Relaxed structures: TaWS3Te

One point defect at a time was put into TaWS3Te: S vacancy (site 2 of 3); S-on-Te antisite; W vacancy. The perfect cell has 24 atoms. Its lattice was held, and the atoms relaxed.

A neutral S vacancy (site 2 of 3) in TaWS3Te (P3m1), 24-atom cell, relaxed in rev-vdW-DF2 (Quantum ESPRESSO):
{"group": "P3m1", "cell": {"a": 6.68, "c": 12.606}, "sites": [["S", "1a", 0, 0, 0.12], ["S", "1a", 0, 0, 0.3687], ["S", "3d", 0.0004, 0.5002, 0.368], ["S", "3d", 0.0004, 0.5002, 0.1209], ["S", "3d", 0.1667, 0.3333, 0.8831], ["Ta", "1c", "2/3", "1/3", 0.2438], ["Ta", "3d", 0.1659, 0.3317, 0.2441], ["Te", "1c", "2/3", "1/3", 0.6101], ["Te", "3d", 0.1691, 0.3383, 0.6165], ["W", "1a", 0, 0, 0.7686], ["W", "3d", 0.5064, 0.0128, 0.7686]]}

A neutral S-on-Te antisite in TaWS3Te (P3m1), 24-atom cell, relaxed in rev-vdW-DF2 (Quantum ESPRESSO):
{"group": "P3m1", "cell": {"a": 6.68, "c": 12.606}, "sites": [["S", "1a", 0, 0, 0.6442], ["S", "1a", 0, 0, 0.888], ["S", "1b", "1/3", "2/3", 0.121], ["S", "1b", "1/3", "2/3", 0.3669], ["S", "3d", 0.3325, 0.1663, 0.3682], ["S", "3d", 0.333, 0.1665, 0.1201], ["S", "3d", 0.5007, 0.0013, 0.881], ["Ta", "1a", 0, 0, 0.2439], ["Ta", "3d", 0.5011, 0.0022, 0.2439], ["Te", "3d", 0.0001, 0.5, 0.6116], ["W", "1b", "1/3", "2/3", 0.7659], ["W", "3d", 0.3248, 0.1624, 0.7653]]}
